Relaxed structures: ZrTiAs2

One point defect at a time was put into ZrTiAs2: Ti vacancy; Zr-on-As antisite (6-fold site); As-on-Zr antisite. The perfect cell has 28 atoms. Its lattice was held, and the atoms relaxed.

A neutral Ti vacancy in ZrTiAs2 (R3m), 28-atom cell, relaxed in r2SCAN (VASP):
{"group": "R3", "cell": {"a": 9.807, "c": 19.153}, "sites": [["As", "3a", 0, 0, 0.138], ["As", "3a", 0, 0, 0.3011], ["As", "9b", 0.049, 0.2353, 0.9615], ["As", "9b", 0.0499, 0.2456, 0.8048], ["As", "9b", 0.1425, 0.7153, 0.1397], ["As", "9b", 0.1438, 0.7129, 0.2988], ["Ti", "9b", 0.0447, 0.2358, 0.5572], ["Ti", "9b", 0.1464, 0.7114, 0.8909], ["Zr", "3a", 0, 0, 0.7219], ["Zr", "9b", 0.0479, 0.2408, 0.382], ["Zr", "9b", 0.1466, 0.7171, 0.7131]]}

A neutral Ti vacancy in ZrTiAs2 (R3m), 28-atom cell, relaxed in PBEsol (VASP):
{"group": "R3", "cell": {"a": 9.695, "c": 19.034}, "sites": [["As", "3a", 0, 0, 0.1387], ["As", "3a", 0, 0, 0.3012], ["As", "9b", 0.0481, 0.2311, 0.96], ["As", "9b", 0.0499, 0.2441, 0.8061], ["As", "9b", 0.1426, 0.7146, 0.1399], ["As", "9b", 0.1441, 0.7135, 0.2985], ["Ti", "9b", 0.0451, 0.2353, 0.5574], ["Ti", "9b", 0.1457, 0.7107, 0.8913], ["Zr", "3a", 0, 0, 0.7204], ["Zr", "9b", 0.0467, 0.2414, 0.3816], ["Zr", "9b", 0.146, 0.7167, 0.7133]]}

A neutral Zr-on-As antisite (6-fold site) in ZrTiAs2 (R3m), 28-atom cell, relaxed in r2SCAN (VASP):
{"group": "R3", "cell": {"a": 9.807, "c": 19.153}, "sites": [["As", "3a", 0, 0, 0.8595], ["As", "9b", 0.0435, 0.234, 0.5186], ["As", "9b", 0.0438, 0.2356, 0.6807], ["As", "9b", 0.1425, 0.7144, 0.0135], ["As", "9b", 0.1451, 0.7124, 0.8537], ["Ti", "3a", 0, 0, 0.6056], ["Ti", "9b", 0.046, 0.237, 0.2728], ["Ti", "9b", 0.1204, 0.7232, 0.6014], ["Zr", "3a", 0, 0, 0.4273], ["Zr", "3a", 0, 0, 0.9979], ["Zr", "9b", 0.0467, 0.2376, 0.0978], ["Zr", "9b", 0.141, 0.7122, 0.4299]]}

A neutral Zr-on-As antisite (6-fold site) in ZrTiAs2 (R3m), 28-atom cell, relaxed in PBEsol (VASP):
{"group": "R3", "cell": {"a": 9.695, "c": 19.034}, "sites": [["As", "3a", 0, 0, 0.8596], ["As", "9b", 0.0438, 0.2337, 0.5192], ["As", "9b", 0.0438, 0.2354, 0.6803], ["As", "9b", 0.1423, 0.7143, 0.0129], ["As", "9b", 0.1456, 0.7122, 0.854], ["Ti", "3a", 0, 0, 0.6058], ["Ti", "9b", 0.0457, 0.2374, 0.2729], ["Ti", "9b", 0.1225, 0.7227, 0.6016], ["Zr", "3a", 0, 0, 0.427], ["Zr", "3a", 0, 0, 0.9987], ["Zr", "9b", 0.0468, 0.2396, 0.0976], ["Zr", "9b", 0.1406, 0.712, 0.4298]]}

A neutral As-on-Zr antisite in ZrTiAs2 (R3m), 28-atom cell, relaxed in r2SCAN (VASP):
{"group": "R3", "cell": {"a": 9.807, "c": 19.153}, "sites": [["As", "3a", 0, 0, 0.0352], ["As", "3a", 0, 0, 0.4228], ["As", "3a", 0, 0, 0.5794], ["As", "9b", 0.046, 0.2388, 0.2485], ["As", "9b", 0.0509, 0.2525, 0.0912], ["As", "9b", 0.1438, 0.7152, 0.4235], ["As", "9b", 0.153, 0.7124, 0.5859], ["Ti", "3a", 0, 0, 0.1771], ["Ti", "9b", 0.0489, 0.2369, 0.8419], ["Ti", "9b", 0.1378, 0.7106, 0.1755], ["Zr", "9b", 0.0485, 0.2344, 0.6638], ["Zr", "9b", 0.1399, 0.7102, 0.9968]]}

A neutral As-on-Zr antisite in ZrTiAs2 (R3m), 28-atom cell, relaxed in PBEsol (VASP):
{"group": "R3", "cell": {"a": 9.695, "c": 19.034}, "sites": [["As", "3a", 0, 0, 0.032], ["As", "3a", 0, 0, 0.4241], ["As", "3a", 0, 0, 0.5788], ["As", "9b", 0.046, 0.2389, 0.2476], ["As", "9b", 0.0517, 0.2537, 0.0917], ["As", "9b", 0.144, 0.7151, 0.424], ["As", "9b", 0.156, 0.7115, 0.587], ["Ti", "3a", 0, 0, 0.176], ["Ti", "9b", 0.0485, 0.2362, 0.8417], ["Ti", "9b", 0.1357, 0.7089, 0.176], ["Zr", "9b", 0.0476, 0.2339, 0.6637], ["Zr", "9b", 0.1407, 0.7097, 0.9966]]}
